LiCd2Ti6C3 (Cm)

LiCd2Ti6C3 was modelled from MgTi2C (R3m) by replacing Mg by Li, then replacing 66.7% of the Li by Cd in an ordered pattern.

PBEsol: plane-wave DFT (our DFT code), gave the structure
PET-OMat-S: machine-learned potential, relaxed for itself

Computing times, on virtual CPUs of a shared AMD EPYC server
Method | k-points | One run
PBEsol (our DFT code) | 7×7×4 | 74 s on 1 CPU
PET-OMat-S | n/a | under 1 s on 1 CPU
One run is the wall time to compute the 12-atom cell from scratch, at fixed geometry with those k-points, plus any analysis of its bands, orbitals and charges, which differs between methods.

The formation energy's elemental references include diamond-cubic C. The density of states is a broadened average over interpolated bands, and can be 20% or more from the value at the Fermi level itself.

data_LiCd2Ti6C3
_symmetry_space_group_name_H-M 'Cm'
_symmetry_Int_Tables_number 8
_cell_length_a 5.264
_cell_length_b 9.129
_cell_length_c 7.458
_cell_angle_alpha 90
_cell_angle_beta 103.78
_cell_angle_gamma 90
loop_
_atom_site_label
_atom_site_fract_x
_atom_site_fract_y
_atom_site_fract_z
C1 0.4991 0.3335 0.4968
C2 0.5027 0 0.5049
Cd1 0.1651 0.1661 0.0007
Li1 0.6658 0 0.9987
Ti1 0.3836 0.1695 0.6562
Ti2 0.8914 0 0.6544
Ti3 0.1114 0.3326 0.3456
Ti4 0.1224 0 0.3459

Property | Method and value
Formation energy (eV/atom) | PBEsol gives −0.555, PET-OMat-S gives −0.542
Volume per atom (Å³) | PBEsol gives 14.50, PET-OMat-S gives 15.04
Bulk modulus (GPa) | PET-OMat-S gives 97
Density of states within 0.4 eV of E_F (states/eV per atom) | PBEsol gives 0.71

It has no band gap in PBEsol, and the states at the Fermi level are mainly Ti d. GAM in the program VASP has no result, as it relaxes the crystal to another structure. r2SCAN in our DFT code has no result, as its relaxation didn't settle in 14 steps.

At 0 K, PBEsol finds almost no stiffness against one strain. Its PBEsol energy of mixing from LiTi2C and CdTi2C in the R3m structure is −23 meV/atom.